Relaxed structures: BaCaSb

Films of BaCaSb were cut with (001), (100) or (101) faces. Each has the bulk's composition, and bare surfaces. Indices refer to the conventional cell of the ordered crystal (P4/nmm). The in-plane lattice was held at the bulk's, and all atoms relaxed.

BaCaSb (P4/nmm), relaxed in vdW-DF2 (VASP):
{"group": "P4/nmm", "origin": 2, "cell": {"a": 5.116, "c": 9.098}, "sites": [["Ba", "2c", 0.25, 0.25, 0.6422], ["Ca", "2a", 0.25, 0.75, 0], ["Sb", "2c", 0.25, 0.25, 0.2301]]}

BaCaSb (P4/nmm), relaxed in r2SCAN+SOC (our DFT code):
{"group": "P4/nmm", "origin": 2, "cell": {"a": 4.994, "c": 8.961}, "sites": [["Ba", "2c", 0.25, 0.25, 0.6384], ["Ca", "2a", 0.25, 0.75, 0], ["Sb", "2c", 0.25, 0.25, 0.2319]]}

BaCaSb (P4/nmm), relaxed in LDA (SIESTA):
{"group": "P4/nmm", "origin": 2, "cell": {"a": 4.843, "c": 8.736}, "sites": [["Ba", "2c", 0.25, 0.25, 0.6413], ["Ca", "2a", 0.25, 0.75, 0], ["Sb", "2c", 0.25, 0.25, 0.2335]]}

The (001) surface of BaCaSb (P4/nmm), 17.6 Å film, relaxed in r2SCAN (our DFT code):
12
Lattice="4.9953 0 0 0 4.9953 0 0 0 28.1607" pbc="T T F"
Ba 0 2.498 6.338
Sb 2.498 0 7.496
Ca 0 0 9.559
Ca 2.498 2.498 9.559
Sb 0 2.498 11.681
Ba 2.498 0 12.82
Ba 0 2.498 15.34
Sb 2.498 0 16.479
Ca 0 0 18.602
Ca 2.498 2.498 18.602
Sb 0 2.498 20.664
Ba 2.498 0 21.823

The (001) surface of BaCaSb (P4/nmm), 17.6 Å film, relaxed in PBEsol (our DFT code):
12
Lattice="4.9288 0 0 0 4.9288 0 0 0 28.1607" pbc="T T F"
Ba 0 2.464 6.5
Sb 2.464 0 7.589
Ca 0 0 9.657
Ca 2.464 2.464 9.657
Sb 0 2.464 11.731
Ba 2.464 0 12.857
Ba 0 2.464 15.304
Sb 2.464 0 16.429
Ca 0 0 18.504
Ca 2.464 2.464 18.504
Sb 0 2.464 20.572
Ba 2.464 0 21.661

The (001) surface of BaCaSb (P4/nmm), 17.6 Å film, relaxed in vdW-DF2 (VASP):
12
Lattice="5.116 0 0 0 5.116 0 0 0 28.1607" pbc="T T F"
Ba 0 2.558 6.243
Sb 2.558 0 7.422
Ca 0 0 9.469
Ca 2.558 2.558 9.469
Sb 0 2.558 11.631
Ba 2.558 0 12.757
Ba 0 2.558 15.404
Sb 2.558 0 16.529
Ca 0 0 18.692
Ca 2.558 2.558 18.692
Sb 0 2.558 20.738
Ba 2.558 0 21.917

The (001) surface of BaCaSb (P4/nmm), 17.6 Å film, relaxed in r2SCAN+SOC (our DFT code):
12
Lattice="4.9936 0 0 0 4.9936 0 0 0 28.1607" pbc="T T F"
Ba 0 2.497 6.336
Sb 2.497 0 7.494
Ca 0 0 9.558
Ca 2.497 2.497 9.558
Sb 0 2.497 11.682
Ba 2.497 0 12.82
Ba 0 2.497 15.341
Sb 2.497 0 16.479
Ca 0 0 18.603
Ca 2.497 2.497 18.603
Sb 0 2.497 20.667
Ba 2.497 0 21.825

The (001) surface of BaCaSb (P4/nmm), 17.6 Å film, relaxed in LDA (SIESTA):
12
Lattice="4.8437 0 0 0 4.8437 0 0 0 28.1607" pbc="T T F"
Ba 0 2.422 6.604
Sb 2.422 0 7.55
Ca 0 0 9.649
Ca 2.422 2.422 9.649
Sb 0 2.422 11.731
Ba 2.422 0 12.833
Ba 0 2.422 15.328
Sb 2.422 0 16.43
Ca 0 0 18.511
Ca 2.422 2.422 18.511
Sb 0 2.422 20.61
Ba 2.422 0 21.557

The (100) surface of BaCaSb (P4/nmm), 12.3 Å film, relaxed in vdW-DF2 (VASP):
15
Lattice="5.116 0 0 0 9.1009 0 0 0 22.8577" pbc="T T F"
Ca 0 8.517 5.553
Ba 2.558 3.239 6.067
Sb 2.558 6.813 6.599
Ca 2.558 0.148 8.646
Sb 0 2.189 8.722
Ba 0 5.916 9.029
Ca 0 0.391 11.429
Ba 2.558 3.372 11.429
Sb 2.558 7.48 11.429
Ba 0 5.916 13.828
Sb 0 2.189 14.136
Ca 2.558 0.148 14.211
Sb 2.558 6.813 16.258
Ba 2.558 3.239 16.791
Ca 0 8.517 17.305

The (100) surface of BaCaSb (P4/nmm), 12.3 Å film, relaxed in r2SCAN+SOC (our DFT code):
15
Lattice="4.9936 0 0 0 8.9615 0 0 0 22.8577" pbc="T T F"
Ca 0 8.331 5.726
Ba 2.497 3.213 6.269
Sb 2.497 6.643 6.749
Ca 2.497 0.152 8.676
Sb 0 2.212 8.824
Ba 0 5.836 9.111
Ca 0 0.393 11.429
Ba 2.497 3.367 11.429
Sb 2.497 7.354 11.429
Ba 0 5.836 13.746
Sb 0 2.212 14.033
Ca 2.497 0.152 14.182
Sb 2.497 6.643 16.109
Ba 2.497 3.213 16.589
Ca 0 8.331 17.132

The (100) surface of BaCaSb (P4/nmm), 12.3 Å film, relaxed in LDA (SIESTA):
15
Lattice="4.8437 0 0 0 8.7355 0 0 0 22.8577" pbc="T T F"
Ca 0 8.411 6.149
Ba 2.422 3.149 6.518
Sb 2.422 6.542 6.773
Sb 0 2.076 8.841
Ca 2.422 0.061 8.855
Ba 0 5.66 9.132
Ca 0 0.279 11.429
Ba 2.422 3.219 11.429
Sb 2.422 6.986 11.429
Ba 0 5.66 13.725
Ca 2.422 0.061 14.002
Sb 0 2.076 14.017
Sb 2.422 6.542 16.085
Ba 2.422 3.149 16.34
Ca 0 8.411 16.708

The (101) surface of BaCaSb (P4/nmm), 12.9 Å film, relaxed in r2SCAN (our DFT code):
18
Lattice="10.2576 0 0 0 4.9953 0 0 0 25.7482" pbc="T T F"
Sb 7.649 0 6.729
Ca 9.421 2.498 6.861
Ba 5.313 2.498 7.72
Ba 1.575 0 9.095
Ca 7.935 0 9.739
Sb 4.845 0 10.678
Sb 9.591 2.498 10.741
Ca 6.571 2.498 11.854
Ba 2.534 2.498 12.258
Ba 9.402 0 13.49
Ca 5.365 0 13.894
Sb 2.345 0 15.007
Sb 7.091 2.498 15.071
Ca 4.001 2.498 16.009
Ba 0.103 2.498 16.653
Ba 6.622 0 18.028
Ca 2.514 0 18.888
Sb 4.287 2.498 19.019

The (101) surface of BaCaSb (P4/nmm), 12.9 Å film, relaxed in PBEsol (our DFT code):
18
Lattice="10.0824 0 0 0 4.9288 0 0 0 25.7482" pbc="T T F"
Sb 7.429 0 6.766
Ca 9.195 2.464 7.055
Ba 5.184 2.464 7.857
Ba 1.579 0 9.216
Ca 7.785 0 9.737
Sb 4.755 0 10.738
Sb 9.449 2.464 10.713
Ca 6.469 2.464 11.837
Ba 2.475 2.464 12.341
Ba 9.256 0 13.408
Ca 5.263 0 13.911
Sb 2.282 0 15.035
Sb 6.977 2.464 15.01
Ca 3.947 2.464 16.011
Ba 0.07 2.464 16.532
Ba 6.547 0 17.892
Ca 2.537 0 18.694
Sb 4.303 2.464 18.982

The (101) surface of BaCaSb (P4/nmm), 12.9 Å film, relaxed in vdW-DF2 (VASP):
18
Lattice="10.4403 0 0 0 5.116 0 0 0 25.7482" pbc="T T F"
Ca 9.662 2.558 6.404
Sb 7.889 0 6.611
Ba 5.481 2.558 7.625
Ba 1.591 0 8.75
Ca 8.154 0 9.687
Sb 4.968 0 10.589
Sb 9.794 2.558 10.777
Ca 6.702 2.558 11.837
Ba 2.637 2.558 12.205
Ba 9.511 0 13.543
Ca 5.446 0 13.912
Sb 2.354 0 14.972
Sb 7.18 2.558 15.159
Ca 3.994 2.558 16.061
Ba 0.117 2.558 16.998
Ba 6.667 0 18.123
Sb 4.259 2.558 19.137
Ca 2.486 0 19.345

The (101) surface of BaCaSb (P4/nmm), 12.9 Å film, relaxed in r2SCAN+SOC (our DFT code):
18
Lattice="10.2588 0 0 0 4.9936 0 0 0 25.7482" pbc="T T F"
Sb 7.648 0 6.731
Ca 9.421 2.497 6.857
Ba 5.312 2.497 7.721
Ba 1.572 0 9.094
Ca 7.935 0 9.741
Sb 4.844 0 10.676
Sb 9.593 2.497 10.742
Ca 6.571 2.497 11.855
Ba 2.535 2.497 12.257
Ba 9.402 0 13.491
Ca 5.366 0 13.893
Sb 2.344 0 15.006
Sb 7.093 2.497 15.072
Ca 4.002 2.497 16.007
Ba 0.106 2.497 16.654
Ba 6.625 0 18.027
Ca 2.516 0 18.891
Sb 4.289 2.497 19.017

The (101) surface of BaCaSb (P4/nmm), 12.9 Å film, relaxed in LDA (SIESTA):
18
Lattice="9.9884 0 0 0 4.8437 0 0 0 25.7482" pbc="T T F"
Sb 7.344 0 6.872
Ca 9.084 2.422 7.298
Ba 5.105 2.422 8.013
Ba 1.526 0 9.22
Ca 7.671 0 9.826
Sb 4.675 0 10.742
Sb 9.346 2.422 10.765
Ca 6.395 2.422 11.873
Ba 2.49 2.422 12.323
Ba 9.132 0 13.425
Ca 5.227 0 13.875
Sb 2.276 0 14.983
Sb 6.947 2.422 15.007
Ca 3.951 2.422 15.922
Ba 0.107 2.422 16.528
Ba 6.517 0 17.735
Ca 2.538 0 18.451
Sb 4.278 2.422 18.876
